Relaxed structures: IrAl6Si2

In IrAl6Si2, one Ir atom in 6 was replaced by Ru, Ag or Pt. All runs used one cell of 54 atoms, in which the atoms and the lattice relaxed.

IrAl6Si2 (P31m), relaxed in r2SCAN (our DFT code):
{"group": "P31m", "cell": {"a": 6.646, "c": 3.754}, "sites": [["Al", "3c", 0, 0.2561, 0.4996], ["Al", "3c", 0, 0.6159, 0], ["Ir", "1a", 0, 0, 0.9996], ["Si", "2b", "1/3", "2/3", 0.5009]]}

IrAl6Si2 (P31m), relaxed in PBEsol (VASP):
{"group": "P31m", "cell": {"a": 6.646, "c": 3.744}, "sites": [["Al", "3c", 0, 0.256, 0.4999], ["Al", "3c", 0, 0.6135, 0.9999], ["Ir", "1a", 0, 0, 0.9998], ["Si", "2b", "1/3", "2/3", 0.5004]]}

IrAl6Si2 (P31m), relaxed in HSE06 (our DFT code):
{"group": "P31m", "cell": {"a": 6.649, "c": 3.753}, "sites": [["Al", "3c", 0, 0.3838, 0.0001], ["Al", "3c", 0, 0.7444, 0.5001], ["Ir", "1a", 0, 0, 0.0003], ["Si", "2b", "1/3", "2/3", 0.4996]]}

IrAl6Si2 (P31m), relaxed in HISS (our DFT code):
{"group": "P31m", "cell": {"a": 6.626, "c": 3.742}, "sites": [["Al", "3c", 0, 0.2555, 0.4999], ["Al", "3c", 0, 0.617, 0.9999], ["Ir", "1a", 0, 0, 0.9998], ["Si", "2b", "1/3", "2/3", 0.5004]]}

Ru substituting for Ir in IrAl6Si2 (P31m), 1 in 6, relaxed in r2SCAN (our DFT code):
{"group": "R3m", "cell": {"a": 11.54, "c": 22.344}, "sites": [["Al", "9b", 0.0748, 0.5374, 0.0015], ["Al", "9b", 0.0754, 0.5377, 0.5024], ["Al", "9b", 0.0768, 0.5384, 0.1649], ["Al", "9b", 0.079, 0.5395, 0.6641], ["Al", "9b", 0.0802, 0.5401, 0.3344], ["Al", "9b", 0.0805, 0.5403, 0.8326], ["Al", "9b", 0.1648, 0.0824, 0.0787], ["Al", "9b", 0.165, 0.0825, 0.7547], ["Al", "9b", 0.1663, 0.0831, 0.5814], ["Al", "9b", 0.167, 0.0835, 0.2524], ["Al", "9b", 0.1815, 0.0908, 0.4157], ["Al", "9b", 0.1855, 0.0927, 0.9177], ["Ir", "3a", 0, 0, 0.1663], ["Ir", "3a", 0, 0, 0.3377], ["Ir", "3a", 0, 0, 0.495], ["Ir", "3a", 0, 0, 0.6675], ["Ir", "3a", 0, 0, 0.8417], ["Ru", "3a", 0, 0, 0.9923], ["Si", "18c", 0.0011, 0.3394, 0.9161], ["Si", "18c", 0.0017, 0.3384, 0.4169]]}

Ru substituting for Ir in IrAl6Si2 (P31m), 1 in 6, relaxed in PBEsol (VASP):
{"group": "R3m", "cell": {"a": 11.545, "c": 22.287}, "sites": [["Al", "9b", 0.0734, 0.5367, 0.0014], ["Al", "9b", 0.0741, 0.537, 0.5022], ["Al", "9b", 0.0758, 0.5379, 0.1649], ["Al", "9b", 0.078, 0.539, 0.6645], ["Al", "9b", 0.079, 0.5395, 0.3341], ["Al", "9b", 0.079, 0.5395, 0.8328], ["Al", "9b", 0.1653, 0.0826, 0.0791], ["Al", "9b", 0.1655, 0.0828, 0.7542], ["Al", "9b", 0.1666, 0.0833, 0.5813], ["Al", "9b", 0.1676, 0.0838, 0.2522], ["Al", "9b", 0.1807, 0.0903, 0.4156], ["Al", "9b", 0.184, 0.092, 0.9177], ["Ir", "3a", 0, 0, 0.1664], ["Ir", "3a", 0, 0, 0.3372], ["Ir", "3a", 0, 0, 0.4952], ["Ir", "3a", 0, 0, 0.6673], ["Ir", "3a", 0, 0, 0.8409], ["Ru", "3a", 0, 0, 0.993], ["Si", "18c", 0.0008, 0.339, 0.9164], ["Si", "18c", 0.0015, 0.3382, 0.417]]}

Ru substituting for Ir in IrAl6Si2 (P31m), 1 in 6, relaxed in HSE06 (our DFT code):
{"group": "R3m", "cell": {"a": 11.55, "c": 22.305}, "sites": [["Al", "9b", 0.0741, 0.5371, 0.0022], ["Al", "9b", 0.0752, 0.5376, 0.5029], ["Al", "9b", 0.0769, 0.5384, 0.164], ["Al", "9b", 0.08, 0.54, 0.6639], ["Al", "9b", 0.0814, 0.5407, 0.3335], ["Al", "9b", 0.0816, 0.5408, 0.8331], ["Al", "9b", 0.1637, 0.0819, 0.0786], ["Al", "9b", 0.1638, 0.0819, 0.7549], ["Al", "9b", 0.165, 0.0825, 0.5799], ["Al", "9b", 0.1653, 0.0827, 0.254], ["Al", "9b", 0.1853, 0.0927, 0.4156], ["Al", "9b", 0.1856, 0.0928, 0.9176], ["Ir", "3a", 0, 0, 0.1669], ["Ir", "3a", 0, 0, 0.3401], ["Ir", "3a", 0, 0, 0.4927], ["Ir", "3a", 0, 0, 0.667], ["Ir", "3a", 0, 0, 0.8422], ["Ru", "3a", 0, 0, 0.9917], ["Si", "18c", 0.0011, 0.3398, 0.9163], ["Si", "18c", 0.0021, 0.3398, 0.4169]]}

Ru substituting for Ir in IrAl6Si2 (P31m), 1 in 6, relaxed in HISS (our DFT code):
{"group": "R3m", "cell": {"a": 11.516, "c": 22.216}, "sites": [["Al", "9b", 0.0741, 0.5371, 0.0028], ["Al", "9b", 0.0754, 0.5377, 0.5031], ["Al", "9b", 0.077, 0.5385, 0.1634], ["Al", "9b", 0.0805, 0.5402, 0.6635], ["Al", "9b", 0.0819, 0.541, 0.3333], ["Al", "9b", 0.0825, 0.5412, 0.8333], ["Al", "9b", 0.163, 0.0815, 0.0783], ["Al", "9b", 0.1633, 0.0817, 0.7551], ["Al", "9b", 0.1645, 0.0822, 0.5792], ["Al", "9b", 0.1645, 0.0823, 0.255], ["Al", "9b", 0.1871, 0.0935, 0.9174], ["Al", "9b", 0.1881, 0.0941, 0.4157], ["Ir", "3a", 0, 0, 0.1673], ["Ir", "3a", 0, 0, 0.3418], ["Ir", "3a", 0, 0, 0.4913], ["Ir", "3a", 0, 0, 0.6668], ["Ir", "3a", 0, 0, 0.8427], ["Ru", "3a", 0, 0, 0.9908], ["Si", "18c", 0.0013, 0.3405, 0.9163], ["Si", "18c", 0.0021, 0.3406, 0.4169]]}

Ag substituting for Ir in IrAl6Si2 (P31m), 1 in 6, relaxed in r2SCAN (our DFT code):
{"group": "R3m", "cell": {"a": 11.516, "c": 22.635}, "sites": [["Ag", "3a", 0, 0, 0.9997], ["Al", "9b", 0.0646, 0.5323, 0.6664], ["Al", "9b", 0.0755, 0.5377, 0.8325], ["Al", "9b", 0.0761, 0.5381, 0.5006], ["Al", "9b", 0.077, 0.5385, 0.3339], ["Al", "9b", 0.0783, 0.5392, 0.1668], ["Al", "9b", 0.0784, 0.5392, 0.9997], ["Al", "9b", 0.1674, 0.0837, 0.248], ["Al", "9b", 0.1679, 0.084, 0.4171], ["Al", "9b", 0.1691, 0.0846, 0.7512], ["Al", "9b", 0.17, 0.085, 0.5842], ["Al", "9b", 0.1793, 0.0897, 0.0858], ["Al", "9b", 0.1794, 0.0897, 0.9136], ["Ir", "3a", 0, 0, 0.1633], ["Ir", "3a", 0, 0, 0.3327], ["Ir", "3a", 0, 0, 0.501], ["Ir", "3a", 0, 0, 0.6675], ["Ir", "3a", 0, 0, 0.8358], ["Si", "18c", 0.0009, 0.3317, 0.2501], ["Si", "18c", 0.0012, 0.332, 0.4166]]}

Ag substituting for Ir in IrAl6Si2 (P31m), 1 in 6, relaxed in PBEsol (VASP):
{"group": "R3m", "cell": {"a": 11.527, "c": 22.529}, "sites": [["Ag", "3a", 0, 0, 0.9998], ["Al", "9b", 0.0638, 0.5319, 0.6664], ["Al", "9b", 0.0742, 0.5371, 0.8326], ["Al", "9b", 0.075, 0.5375, 0.5003], ["Al", "9b", 0.0752, 0.5376, 0.3337], ["Al", "9b", 0.0767, 0.5384, 0.167], ["Al", "9b", 0.0768, 0.5384, 0], ["Al", "9b", 0.1677, 0.0839, 0.2482], ["Al", "9b", 0.1683, 0.0842, 0.4175], ["Al", "9b", 0.1695, 0.0848, 0.7508], ["Al", "9b", 0.171, 0.0855, 0.5843], ["Al", "9b", 0.1784, 0.0892, 0.9136], ["Al", "9b", 0.1787, 0.0894, 0.0857], ["Ir", "3a", 0, 0, 0.1636], ["Ir", "3a", 0, 0, 0.333], ["Ir", "3a", 0, 0, 0.5013], ["Ir", "3a", 0, 0, 0.6671], ["Ir", "3a", 0, 0, 0.8352], ["Si", "18c", 0.0005, 0.3316, 0.2501], ["Si", "18c", 0.0011, 0.332, 0.4166]]}

Ag substituting for Ir in IrAl6Si2 (P31m), 1 in 6, relaxed in HSE06 (our DFT code):
{"group": "R3m", "cell": {"a": 11.527, "c": 22.638}, "sites": [["Ag", "3a", 0, 0, 0.9996], ["Al", "9b", 0.0639, 0.5319, 0.6662], ["Al", "9b", 0.0755, 0.5377, 0.8324], ["Al", "9b", 0.0762, 0.5381, 0.5007], ["Al", "9b", 0.0774, 0.5387, 0.3341], ["Al", "9b", 0.0787, 0.5393, 0.9997], ["Al", "9b", 0.0789, 0.5394, 0.1668], ["Al", "9b", 0.1666, 0.0833, 0.2477], ["Al", "9b", 0.1673, 0.0836, 0.4171], ["Al", "9b", 0.1686, 0.0843, 0.7515], ["Al", "9b", 0.1695, 0.0847, 0.5844], ["Al", "9b", 0.1799, 0.0899, 0.086], ["Al", "9b", 0.1803, 0.0902, 0.9132], ["Ir", "3a", 0, 0, 0.1628], ["Ir", "3a", 0, 0, 0.3326], ["Ir", "3a", 0, 0, 0.5011], ["Ir", "3a", 0, 0, 0.6677], ["Ir", "3a", 0, 0, 0.8362], ["Si", "18c", 0.0012, 0.3316, 0.25], ["Si", "18c", 0.0014, 0.3319, 0.4167]]}

Ag substituting for Ir in IrAl6Si2 (P31m), 1 in 6, relaxed in HISS (our DFT code):
{"group": "R3m", "cell": {"a": 11.479, "c": 22.609}, "sites": [["Ag", "3a", 0, 0, 0.9995], ["Al", "9b", 0.0637, 0.5319, 0.6661], ["Al", "9b", 0.0757, 0.5378, 0.8321], ["Al", "9b", 0.0766, 0.5383, 0.501], ["Al", "9b", 0.0783, 0.5391, 0.3345], ["Al", "9b", 0.0794, 0.5397, 0.9994], ["Al", "9b", 0.0799, 0.5399, 0.1668], ["Al", "9b", 0.1663, 0.0831, 0.2472], ["Al", "9b", 0.1666, 0.0833, 0.4168], ["Al", "9b", 0.1684, 0.0842, 0.5847], ["Al", "9b", 0.1684, 0.0842, 0.7521], ["Al", "9b", 0.1803, 0.0901, 0.0859], ["Al", "9b", 0.1811, 0.0906, 0.9134], ["Ir", "3a", 0, 0, 0.1622], ["Ir", "3a", 0, 0, 0.332], ["Ir", "3a", 0, 0, 0.5009], ["Ir", "3a", 0, 0, 0.6684], ["Ir", "3a", 0, 0, 0.837], ["Si", "18c", 0.0014, 0.3318, 0.4167], ["Si", "18c", 0.0016, 0.3365, 0.9166]]}

Pt substituting for Ir in IrAl6Si2 (P31m), 1 in 6, relaxed in r2SCAN (our DFT code):
{"group": "R3m", "cell": {"a": 11.501, "c": 22.589}, "sites": [["Al", "9b", 0.0728, 0.5364, 0.6666], ["Al", "9b", 0.0765, 0.5383, 0.8328], ["Al", "9b", 0.0767, 0.5384, 0.5001], ["Al", "9b", 0.0769, 0.5384, 0.3334], ["Al", "9b", 0.0775, 0.5388, 0.167], ["Al", "9b", 0.0778, 0.5389, 0], ["Al", "9b", 0.1694, 0.0847, 0.2493], ["Al", "9b", 0.1696, 0.0848, 0.4172], ["Al", "9b", 0.1703, 0.0852, 0.7502], ["Al", "9b", 0.1711, 0.0855, 0.5837], ["Al", "9b", 0.1728, 0.0864, 0.9155], ["Al", "9b", 0.1732, 0.0866, 0.0841], ["Ir", "3a", 0, 0, 0.1655], ["Ir", "3a", 0, 0, 0.3333], ["Ir", "3a", 0, 0, 0.5007], ["Ir", "3a", 0, 0, 0.6668], ["Ir", "3a", 0, 0, 0.8339], ["Pt", "3a", 0, 0, 0.9999], ["Si", "18c", 0, 0.3329, 0.4165], ["Si", "18c", 0.0008, 0.3337, 0.9169]]}

Pt substituting for Ir in IrAl6Si2 (P31m), 1 in 6, relaxed in PBEsol (VASP):
{"group": "R3m", "cell": {"a": 11.509, "c": 22.507}, "sites": [["Al", "9b", 0.0712, 0.5356, 0.6665], ["Al", "9b", 0.0751, 0.5375, 0.8329], ["Al", "9b", 0.0753, 0.5377, 0.5], ["Al", "9b", 0.0756, 0.5378, 0.3334], ["Al", "9b", 0.0759, 0.5379, 0.167], ["Al", "9b", 0.0761, 0.5381, 0], ["Al", "9b", 0.1695, 0.0848, 0.2493], ["Al", "9b", 0.1696, 0.0848, 0.4172], ["Al", "9b", 0.1705, 0.0852, 0.7503], ["Al", "9b", 0.1712, 0.0856, 0.5838], ["Al", "9b", 0.1728, 0.0864, 0.9156], ["Al", "9b", 0.1731, 0.0866, 0.084], ["Ir", "3a", 0, 0, 0.1655], ["Ir", "3a", 0, 0, 0.3332], ["Ir", "3a", 0, 0, 0.5007], ["Ir", "3a", 0, 0, 0.6668], ["Ir", "3a", 0, 0, 0.8339], ["Pt", "3a", 0, 0, 0.9999], ["Si", "18c", 0.0006, 0.3339, 0.0832], ["Si", "18c", 0.0008, 0.3338, 0.9168]]}

Pt substituting for Ir in IrAl6Si2 (P31m), 1 in 6, relaxed in HSE06 (our DFT code):
{"group": "R3m", "cell": {"a": 11.511, "c": 22.574}, "sites": [["Al", "9b", 0.0725, 0.5362, 0.6666], ["Al", "9b", 0.0767, 0.5383, 0.8328], ["Al", "9b", 0.0768, 0.5384, 0.5001], ["Al", "9b", 0.0772, 0.5386, 0.3334], ["Al", "9b", 0.0776, 0.5388, 0.167], ["Al", "9b", 0.0779, 0.539, 0], ["Al", "9b", 0.1688, 0.0844, 0.2492], ["Al", "9b", 0.1693, 0.0847, 0.4173], ["Al", "9b", 0.1697, 0.0849, 0.7503], ["Al", "9b", 0.171, 0.0855, 0.5837], ["Al", "9b", 0.173, 0.0865, 0.9155], ["Al", "9b", 0.1733, 0.0867, 0.0841], ["Ir", "3a", 0, 0, 0.1652], ["Ir", "3a", 0, 0, 0.3333], ["Ir", "3a", 0, 0, 0.5007], ["Ir", "3a", 0, 0, 0.6667], ["Ir", "3a", 0, 0, 0.8341], ["Pt", "3a", 0, 0, 0.9999], ["Si", "18c", 0.0002, 0.3329, 0.4165], ["Si", "18c", 0.0009, 0.3339, 0.9168]]}

Pt substituting for Ir in IrAl6Si2 (P31m), 1 in 6, relaxed in HISS (our DFT code):
{"group": "R3m", "cell": {"a": 11.467, "c": 22.535}, "sites": [["Al", "9b", 0.0729, 0.5365, 0.6664], ["Al", "9b", 0.0774, 0.5387, 0.8328], ["Al", "9b", 0.0777, 0.5388, 0.5], ["Al", "9b", 0.0779, 0.539, 0.3335], ["Al", "9b", 0.0782, 0.5391, 0.1671], ["Al", "9b", 0.0786, 0.5393, 0.0001], ["Al", "9b", 0.1683, 0.0841, 0.2492], ["Al", "9b", 0.169, 0.0845, 0.4174], ["Al", "9b", 0.1696, 0.0848, 0.7503], ["Al", "9b", 0.1709, 0.0854, 0.5838], ["Al", "9b", 0.1729, 0.0864, 0.9155], ["Al", "9b", 0.173, 0.0865, 0.0839], ["Ir", "3a", 0, 0, 0.1651], ["Ir", "3a", 0, 0, 0.3334], ["Ir", "3a", 0, 0, 0.5009], ["Ir", "3a", 0, 0, 0.6668], ["Ir", "3a", 0, 0, 0.8341], ["Pt", "3a", 0, 0, 0.9997], ["Si", "18c", 0.0001, 0.3329, 0.4166], ["Si", "18c", 0.0011, 0.334, 0.9168]]}
